Si3Sb4 (Fd-3m)

Si3Sb4 was built from Si3N4 (P63/m) by replacing N by Sb, then relaxing it anew from a structure of space group Fd-3m.

How was it computed?
The geometry is from PBEsol (Quantum ESPRESSO, 40 Ry cutoff) under symmetry constraints. Values from the machine-learned potential SevenNet-0 and PBE (VASP) follow a separate relaxation.

Computing times, on virtual CPUs of a shared server
Method | k-points | One run
PBEsol (Quantum ESPRESSO) | 4×4×4 | 2.5 min on 2 CPUs
PBE (VASP) | 4×4×4 | not given
LAK (VASP) | 4×4×4 | not given
SevenNet-0 | n/a | under 1 s on 1 CPU
One run is the wall time to compute the 14-atom cell from scratch, at fixed geometry with those k-points, plus any analysis of its bands, orbitals and charges, which differs between methods.

A machine-learned potential finds that this structure, once disturbed, distorts and gains at least 61 meV per atom. The density of states is a broadened average over interpolated bands, and can be 20% or more from the value at the Fermi level itself. In a related crystal, the density of states within 0.4 eV of E_F still moved on a denser k-mesh.

Where are the atoms?
The crystal is cubic (Fd-3m). Its primitive cell in POSCAR format:
Si3Sb4
1.0
0 5.6475 5.6475
5.6475 0 5.6475
5.6475 5.6475 0
Sb Si
8 6
Direct
0.8678 0.8678 0.8678
0.8533 0.3822 0.3822
0.3822 0.3822 0.8533
0.3822 0.8533 0.3822
0.8678 0.8678 0.3967
0.8678 0.3967 0.8678
0.3822 0.3822 0.3822
0.3967 0.8678 0.8678
0.625 0.625 0.125
0.625 0.125 0.625
0.125 0.625 0.625
0.625 0.625 0.625
0.25 0.25 0.25
0 0 0

What is known of its stability?
At 0 K, SevenNet-0 finds it unstable, with imaginary vibration at the zone centre (down to 91i cm⁻¹). In PBEsol it is unstable against its elements.

What does the calculation predict?
Method | Formation energy (eV/atom) | Volume per atom (Å³) | Density of states within 0.4 eV of E_F (states/eV per atom)
PBEsol | 0.344 | 25.73 | 0.56
SevenNet-0 | 0.338 | 26.44 | n/a
PBE | 0.370 | 26.83 | 0.59

It has no band gap in PBEsol, and the states at the Fermi level are mainly Sb p.